Relaxed structures: Y2TiPd9

One point defect at a time was put into Y2TiPd9: Y vacancy; Pd-on-Y antisite; Pd vacancy (site 4 of 4). The perfect cell has 24 atoms. Its lattice was held, and the atoms relaxed.

Y2TiPd9 (P4/mmm), relaxed in r2SCAN+D3(BJ)-ATM:
{"group": "P4/mmm", "cell": {"a": 4.017, "c": 12.046}, "sites": [["Pd", "1c", 0.5, 0.5, 0], ["Pd", "2e", 0, 0.5, 0.5], ["Pd", "2h", 0.5, 0.5, 0.3263], ["Pd", "4i", 0, 0.5, 0.1521], ["Ti", "1a", 0, 0, 0], ["Y", "2g", 0, 0, 0.3293]]}

A neutral Y vacancy in Y2TiPd9 (P4/mmm), 24-atom cell, relaxed in r2SCAN:
{"group": "I4mm", "cell": {"a": 5.697, "c": 24.171}, "sites": [["Pd", "4b", 0, 0.5, 0.164], ["Pd", "4b", 0, 0.5, 0.3372], ["Pd", "4b", 0, 0.5, 0.4987], ["Pd", "8c", 0.243, 0.243, 0.7532], ["Pd", "8c", 0.2456, 0.2456, 0.9219], ["Pd", "8c", 0.25, 0.25, 0.0755], ["Ti", "2a", 0, 0, 0.0007], ["Ti", "2a", 0, 0, 0.493], ["Y", "2a", 0, 0, 0.1688], ["Y", "2a", 0, 0, 0.3353], ["Y", "2a", 0, 0, 0.6647]]}

A neutral Y vacancy in Y2TiPd9 (P4/mmm), 24-atom cell, relaxed in PBEsol:
{"group": "I4mm", "cell": {"a": 5.65, "c": 23.952}, "sites": [["Pd", "4b", 0, 0.5, 0.164], ["Pd", "4b", 0, 0.5, 0.3371], ["Pd", "4b", 0, 0.5, 0.4986], ["Pd", "8c", 0.2433, 0.2433, 0.7535], ["Pd", "8c", 0.2456, 0.2456, 0.9213], ["Pd", "8c", 0.25, 0.25, 0.0758], ["Ti", "2a", 0, 0, 0], ["Ti", "2a", 0, 0, 0.4938], ["Y", "2a", 0, 0, 0.1689], ["Y", "2a", 0, 0, 0.3353], ["Y", "2a", 0, 0, 0.6651]]}

A neutral Y vacancy in Y2TiPd9 (P4/mmm), 24-atom cell, relaxed in r2SCAN+D3(BJ)-ATM:
{"group": "I4mm", "cell": {"a": 5.681, "c": 24.092}, "sites": [["Pd", "4b", 0, 0.5, 0.164], ["Pd", "4b", 0, 0.5, 0.3372], ["Pd", "4b", 0, 0.5, 0.4987], ["Pd", "8c", 0.2429, 0.2429, 0.7533], ["Pd", "8c", 0.2454, 0.2454, 0.9217], ["Pd", "8c", 0.25, 0.25, 0.0756], ["Ti", "2a", 0, 0, 0.0005], ["Ti", "2a", 0, 0, 0.4931], ["Y", "2a", 0, 0, 0.1688], ["Y", "2a", 0, 0, 0.3353], ["Y", "2a", 0, 0, 0.6648]]}

A neutral Pd-on-Y antisite in Y2TiPd9 (P4/mmm), 24-atom cell, relaxed in r2SCAN:
{"group": "I4mm", "cell": {"a": 5.697, "c": 24.171}, "sites": [["Pd", "2a", 0, 0, 0.8367], ["Pd", "4b", 0, 0.5, 0.1639], ["Pd", "4b", 0, 0.5, 0.3368], ["Pd", "4b", 0, 0.5, 0.499], ["Pd", "8c", 0.2448, 0.2448, 0.7519], ["Pd", "8c", 0.2456, 0.2456, 0.9225], ["Pd", "8c", 0.25, 0.25, 0.0756], ["Ti", "2a", 0, 0, 0.0019], ["Ti", "2a", 0, 0, 0.4953], ["Y", "2a", 0, 0, 0.1663], ["Y", "2a", 0, 0, 0.3352], ["Y", "2a", 0, 0, 0.6645]]}

A neutral Pd-on-Y antisite in Y2TiPd9 (P4/mmm), 24-atom cell, relaxed in PBEsol:
{"group": "I4mm", "cell": {"a": 5.65, "c": 23.952}, "sites": [["Pd", "2a", 0, 0, 0.8365], ["Pd", "4b", 0, 0.5, 0.1641], ["Pd", "4b", 0, 0.5, 0.3367], ["Pd", "4b", 0, 0.5, 0.4989], ["Pd", "8c", 0.2448, 0.2448, 0.7521], ["Pd", "8c", 0.2455, 0.2455, 0.922], ["Pd", "8c", 0.2499, 0.2499, 0.076], ["Ti", "2a", 0, 0, 0.0015], ["Ti", "2a", 0, 0, 0.4959], ["Y", "2a", 0, 0, 0.1663], ["Y", "2a", 0, 0, 0.3352], ["Y", "2a", 0, 0, 0.6647]]}

A neutral Pd-on-Y antisite in Y2TiPd9 (P4/mmm), 24-atom cell, relaxed in r2SCAN+D3(BJ)-ATM:
{"group": "I4mm", "cell": {"a": 5.681, "c": 24.092}, "sites": [["Pd", "2a", 0, 0, 0.8367], ["Pd", "4b", 0, 0.5, 0.1639], ["Pd", "4b", 0, 0.5, 0.3368], ["Pd", "4b", 0, 0.5, 0.499], ["Pd", "8c", 0.2449, 0.2449, 0.7519], ["Pd", "8c", 0.2457, 0.2457, 0.9224], ["Pd", "8c", 0.25, 0.25, 0.5758], ["Ti", "2a", 0, 0, 0.0018], ["Ti", "2a", 0, 0, 0.4954], ["Y", "2a", 0, 0, 0.1663], ["Y", "2a", 0, 0, 0.3352], ["Y", "2a", 0, 0, 0.6646]]}

A neutral Pd vacancy (site 4 of 4) in Y2TiPd9 (P4/mmm), 24-atom cell, relaxed in r2SCAN:
23
Lattice="4.0285 4.0285 0 4.0285 -4.0285 0 0 4.0285 -12.0854" pbc="T T T"
Pd 2.188 2.014 -12.006
Pd 5.869 2.014 -12.006
Pd 4.028 6.043 -10.324
Pd 2.014 4.028 -10.24
Pd 6.043 4.028 -10.24
Y 4.028 0.063 -8.166
Pd 1.956 2.014 -8.161
Pd 6.101 2.014 -8.161
Y 4.028 3.965 -8.166
Pd 4.028 2.014 -6.072
Pd 2.014 4.028 -6.07
Pd 6.043 4.028 -6.07
Pd 4.028 6.043 -6.054
Y 4.028 0.014 -3.99
Y 4.028 4.015 -3.99
Pd 2.019 2.014 -3.936
Pd 6.038 2.014 -3.936
Pd 4.028 -2.014 -1.889
Pd 2.014 0 -1.795
Pd 6.043 0 -1.795
Pd 4.028 2.014 -1.703
Ti 4.028 -3.965 -0.006
Ti 4.028 -0.064 -0.006

A neutral Pd vacancy (site 4 of 4) in Y2TiPd9 (P4/mmm), 24-atom cell, relaxed in PBEsol:
23
Lattice="3.9953 3.9953 0 3.9953 -3.9953 0 0 3.9953 -11.9758" pbc="T T T"
Pd 2.146 1.998 -11.903
Pd 5.844 1.998 -11.903
Pd 3.995 5.993 -10.209
Pd 1.998 3.995 -10.139
Pd 5.993 3.995 -10.139
Y 3.995 0.074 -8.092
Pd 1.932 1.998 -8.08
Pd 6.059 1.998 -8.08
Y 3.995 3.921 -8.092
Pd 3.995 1.998 -6.013
Pd 1.998 3.995 -6.014
Pd 5.993 3.995 -6.014
Pd 3.995 5.993 -6
Y 3.995 0.009 -3.954
Y 3.995 3.986 -3.954
Pd 2.004 1.998 -3.904
Pd 5.987 1.998 -3.904
Pd 3.995 -1.998 -1.867
Pd 1.998 0 -1.789
Pd 5.993 0 -1.789
Pd 3.995 1.998 -1.714
Ti 3.995 -3.944 -0.003
Ti 3.995 -0.051 -0.003

A neutral Pd vacancy (site 4 of 4) in Y2TiPd9 (P4/mmm), 24-atom cell, relaxed in r2SCAN+D3(BJ)-ATM:
23
Lattice="4.0171 4.0171 0 4.0171 -4.0171 0 0 4.0171 -12.0459" pbc="T T T"
Pd 2.182 2.009 -11.966
Pd 5.853 2.009 -11.966
Pd 4.017 6.026 -10.287
Pd 2.009 4.017 -10.204
Pd 6.026 4.017 -10.204
Y 4.017 0.065 -8.141
Pd 1.952 2.009 -8.136
Pd 6.082 2.009 -8.136
Y 4.017 3.952 -8.141
Pd 4.017 2.009 -6.052
Pd 2.009 4.017 -6.05
Pd 6.026 4.017 -6.05
Pd 4.017 6.026 -6.035
Y 4.017 0.013 -3.976
Y 4.017 4.004 -3.976
Pd 2.014 2.009 -3.924
Pd 6.02 2.009 -3.924
Pd 4.017 -2.009 -1.885
Pd 2.009 0 -1.792
Pd 6.026 0 -1.792
Pd 4.017 2.009 -1.701
Ti 4.017 -3.954 -0.004
Ti 4.017 -0.063 -0.004
